Relaxed structures: CdB4Ge

In CdB4Ge, every Cd atom was replaced by Li, Ag or In. Each began in the structure of CdB4Ge, and the atoms and the lattice relaxed within its symmetry.

InB4Ge (Pmmm), held on the lattice of CdB4Ge, relaxed in PBE (VASP):
{"group": "Pmmm", "cell": {"a": 3.102, "b": 3.913, "c": 5.399}, "sites": [["B", "2r", 0, 0.5, 0.3357], ["B", "2t", 0.5, 0.5, 0.1694], ["Ge", "1d", 0.5, 0, 0.5], ["In", "1a", 0, 0, 0]]}
